Relaxed structures: ScNi2P2

In ScNi2P2, every Sc atom was replaced by Zr or Hf. Each began in the structure of ScNi2P2, and the atoms and the lattice relaxed within its symmetry.

ScNi2P2 (P-3m1), relaxed in PBEsol (VASP):
{"group": "P-3m1", "cell": {"a": 3.683, "c": 5.975}, "sites": [["Ni", "2d", "1/3", "2/3", 0.3647], ["P", "2d", "1/3", "2/3", 0.7345], ["Sc", "1a", 0, 0, 0]]}

ScNi2P2 (P-3m1), relaxed in vdW-DF3-opt2 (Quantum ESPRESSO):
{"group": "P-3m1", "cell": {"a": 3.707, "c": 5.997}, "sites": [["Ni", "2d", "1/3", "2/3", 0.3647], ["P", "2d", "1/3", "2/3", 0.7359], ["Sc", "1a", 0, 0, 0]]}

ScNi2P2 (P-3m1), relaxed in LDA (Quantum ESPRESSO):
{"group": "P-3m1", "cell": {"a": 3.651, "c": 5.914}, "sites": [["Ni", "2d", "1/3", "2/3", 0.3641], ["P", "2d", "1/3", "2/3", 0.7347], ["Sc", "1a", 0, 0, 0]]}

ScNi2P2 (P-3m1), relaxed in vdW-DF-C09 (SIESTA):
{"group": "P-3m1", "cell": {"a": 3.697, "c": 6.002}, "sites": [["Ni", "2d", "1/3", "2/3", 0.3662], ["P", "2d", "1/3", "2/3", 0.7381], ["Sc", "1a", 0, 0, 0]]}

ZrNi2P2 (P-3m1), relaxed in PBEsol (VASP):
{"group": "P-3m1", "cell": {"a": 3.676, "c": 6.003}, "sites": [["Ni", "2d", "1/3", "2/3", 0.3625], ["P", "2d", "1/3", "2/3", 0.7338], ["Zr", "1a", 0, 0, 0]]}

ZrNi2P2 (P-3m1), relaxed in LDA (Quantum ESPRESSO):
{"group": "P-3m1", "cell": {"a": 3.646, "c": 5.964}, "sites": [["Ni", "2d", "1/3", "2/3", 0.3629], ["P", "2d", "1/3", "2/3", 0.7332], ["Zr", "1a", 0, 0, 0]]}

HfNi2P2 (P-3m1), relaxed in PBEsol (VASP):
{"group": "P-3m1", "cell": {"a": 3.678, "c": 5.913}, "sites": [["Hf", "1a", 0, 0, 0], ["Ni", "2d", "1/3", "2/3", 0.3579], ["P", "2d", "1/3", "2/3", 0.7363]]}

HfNi2P2 (P-3m1), relaxed in vdW-DF3-opt2 (Quantum ESPRESSO):
{"group": "P-3m1", "cell": {"a": 3.702, "c": 5.94}, "sites": [["Hf", "1a", 0, 0, 0], ["Ni", "2d", "1/3", "2/3", 0.3575], ["P", "2d", "1/3", "2/3", 0.7371]]}

HfNi2P2 (P-3m1), relaxed in LDA (Quantum ESPRESSO):
{"group": "P-3m1", "cell": {"a": 3.647, "c": 5.876}, "sites": [["Hf", "1a", 0, 0, 0], ["Ni", "2d", "1/3", "2/3", 0.3586], ["P", "2d", "1/3", "2/3", 0.7358]]}

HfNi2P2 (P-3m1), relaxed in vdW-DF-C09 (SIESTA):
{"group": "P-3m1", "cell": {"a": 3.692, "c": 5.949}, "sites": [["Hf", "1a", 0, 0, 0], ["Ni", "2d", "1/3", "2/3", 0.3608], ["P", "2d", "1/3", "2/3", 0.7391]]}
